Relaxed structures: La2AuZn4Al3

One point defect at a time was put into La2AuZn4Al3: La-on-Al antisite (4-fold site); Al vacancy (5-fold site); Au-on-Zn antisite (site 1 of 3). The perfect cell has 30 atoms. Its lattice was held, and the atoms relaxed.

La2AuZn4Al3 (P-4m2), relaxed in r2SCAN:
{"group": "P-4m2", "cell": {"a": 4.316, "c": 10.771}, "sites": [["Al", "1b", 0.5, 0.5, 0], ["Al", "2g", 0, 0.5, 0.3704], ["Au", "1a", 0, 0, 0], ["La", "2g", 0, 0.5, 0.7463], ["Zn", "1c", 0.5, 0.5, 0.5], ["Zn", "1d", 0, 0, 0.5], ["Zn", "2g", 0, 0.5, 0.137]]}

La2AuZn4Al3 (P-4m2), relaxed in PBEsol:
{"group": "P-4m2", "cell": {"a": 4.27, "c": 10.713}, "sites": [["Al", "1b", 0.5, 0.5, 0], ["Al", "2g", 0, 0.5, 0.3697], ["Au", "1a", 0, 0, 0], ["La", "2g", 0, 0.5, 0.747], ["Zn", "1c", 0.5, 0.5, 0.5], ["Zn", "1d", 0, 0, 0.5], ["Zn", "2g", 0, 0.5, 0.138]]}

A neutral La-on-Al antisite (4-fold site) in La2AuZn4Al3 (P-4m2), 30-atom cell, relaxed in r2SCAN:
{"group": "C222", "cell": {"a": 6.104, "b": 18.313, "c": 10.771}, "sites": [["Al", "4g", 0, 0.1627, 0], ["Al", "4k", 0.25, 0.25, 0.3667], ["Al", "8l", 0.2487, 0.4153, 0.6207], ["Au", "2a", 0, 0, 0], ["Au", "4g", 0, 0.3335, 0], ["La", "2b", 0, 0.5, 0], ["La", "4k", 0.25, 0.25, 0.7477], ["La", "8l", 0.2497, 0.0839, 0.2673], ["Zn", "2c", 0, 0.5, 0.5], ["Zn", "2d", 0, 0, 0.5], ["Zn", "4h", 0, 0.1715, 0.5], ["Zn", "4h", 0, 0.3286, 0.5], ["Zn", "4k", 0.25, 0.25, 0.1345], ["Zn", "8l", 0.222, 0.0917, 0.8458]]}

A neutral La-on-Al antisite (4-fold site) in La2AuZn4Al3 (P-4m2), 30-atom cell, relaxed in PBEsol:
{"group": "C222", "cell": {"a": 6.039, "b": 18.117, "c": 10.713}, "sites": [["Al", "4g", 0, 0.1649, 0], ["Al", "4k", 0.25, 0.25, 0.3669], ["Al", "8l", 0.2487, 0.4155, 0.6221], ["Au", "2a", 0, 0, 0], ["Au", "4g", 0, 0.333, 0], ["La", "2b", 0, 0.5, 0], ["La", "4k", 0.25, 0.25, 0.7468], ["La", "8l", 0.2496, 0.4164, 0.2651], ["Zn", "2c", 0, 0.5, 0.5], ["Zn", "2d", 0, 0, 0.5], ["Zn", "4h", 0, 0.1707, 0.5], ["Zn", "4h", 0, 0.3292, 0.5], ["Zn", "4k", 0.25, 0.25, 0.137], ["Zn", "8l", 0.222, 0.0919, 0.8469]]}

A neutral Al vacancy (5-fold site) in La2AuZn4Al3 (P-4m2), 30-atom cell, relaxed in r2SCAN:
29
Lattice="4.3164 4.3164 0 -8.6329 4.3164 0 0 0 10.7706" pbc="T T T"
Al -2.402 2.253 -0.001
Au -0.071 4.546 0.002
Al -6.231 6.38 -0.001
Au -4.246 8.404 0.002
Zn 2.158 4.316 1.389
Zn -6.442 4.307 1.524
Zn -2.191 4.326 1.524
La 0 2.158 2.615
La -4.356 2.187 2.815
La -4.276 6.446 2.815
Al 2.158 4.316 3.979
Al -2.109 4.261 4.053
Al -6.524 4.371 4.053
Zn -0.04 0.255 5.436
Zn -1.894 2.116 5.449
Zn 1.894 2.2 5.449
Zn 0.04 4.061 5.436
Zn -4.316 4.316 5.359
Zn -2.158 6.475 5.365
Al 0.108 6.37 6.639
Al -4.425 6.579 6.639
La -2.12 4.275 7.931
La -6.513 4.358 7.931
La 2.158 4.316 8.149
Zn -4.39 2.247 9.121
Zn -4.243 6.386 9.121
Zn 0 2.158 9.729
Au -4.316 4.316 10.739
Al -2.158 6.475 10.743

A neutral Al vacancy (5-fold site) in La2AuZn4Al3 (P-4m2), 30-atom cell, relaxed in PBEsol:
29
Lattice="4.2703 4.2703 0 -8.5406 4.2703 0 0 0 10.7129" pbc="T T T"
Zn 2.135 4.27 1.402
Zn -6.377 4.26 1.529
Zn -2.164 4.281 1.529
La 0 2.135 2.595
La -4.31 2.164 2.789
La -4.231 6.377 2.789
Al -2.086 4.214 4.027
Al -6.455 4.327 4.027
Al 2.135 4.27 3.962
Zn -4.27 4.27 5.333
Zn -2.135 6.405 5.337
Zn -0.034 0.267 5.426
Zn -1.859 2.098 5.441
Zn 1.859 2.172 5.441
Zn 0.034 4.003 5.426
Al 0.109 6.301 6.601
Al -4.38 6.51 6.601
La -2.098 4.232 7.901
La -6.442 4.309 7.901
La 2.135 4.27 8.111
Zn -4.339 2.217 9.07
Zn -4.201 6.323 9.07
Zn 0 2.135 9.562
Al -2.348 2.222 10.712
Au -4.27 4.27 10.688
Au -0.068 4.466 10.705
Al -6.193 6.319 10.712
Al -2.135 6.405 10.69
Au -4.202 8.345 10.705

A neutral Au-on-Zn antisite (site 1 of 3) in La2AuZn4Al3 (P-4m2), 30-atom cell, relaxed in r2SCAN:
{"group": "C222", "cell": {"a": 6.104, "b": 18.313, "c": 10.771}, "sites": [["Al", "2b", 0, 0.5, 0], ["Al", "4g", 0, 0.1706, 0], ["Al", "4k", 0.25, 0.25, 0.3745], ["Al", "8l", 0.2494, 0.418, 0.6318], ["Au", "2a", 0, 0, 0], ["Au", "2c", 0, 0.5, 0.5], ["Au", "4g", 0, 0.3303, 0], ["La", "4k", 0.25, 0.25, 0.7427], ["La", "8l", 0.2488, 0.0842, 0.2493], ["Zn", "2d", 0, 0, 0.5], ["Zn", "4h", 0, 0.1641, 0.5], ["Zn", "4h", 0, 0.335, 0.5], ["Zn", "4k", 0.25, 0.25, 0.1419], ["Zn", "8l", 0.2493, 0.4151, 0.8656]]}

A neutral Au-on-Zn antisite (site 1 of 3) in La2AuZn4Al3 (P-4m2), 30-atom cell, relaxed in PBEsol:
{"group": "C222", "cell": {"a": 6.039, "b": 18.117, "c": 10.713}, "sites": [["Al", "2b", 0, 0.5, 0], ["Al", "4g", 0, 0.1712, 0], ["Al", "4k", 0.25, 0.25, 0.3755], ["Al", "8l", 0.2499, 0.0818, 0.6335], ["Au", "2a", 0, 0, 0], ["Au", "2c", 0, 0.5, 0.5], ["Au", "4g", 0, 0.3297, 0], ["La", "4k", 0.25, 0.25, 0.7425], ["La", "8l", 0.2495, 0.0842, 0.2481], ["Zn", "2d", 0, 0, 0.5], ["Zn", "4h", 0, 0.1632, 0.5], ["Zn", "4h", 0, 0.3362, 0.5], ["Zn", "4k", 0.25, 0.25, 0.1442], ["Zn", "8l", 0.2495, 0.4148, 0.8653]]}
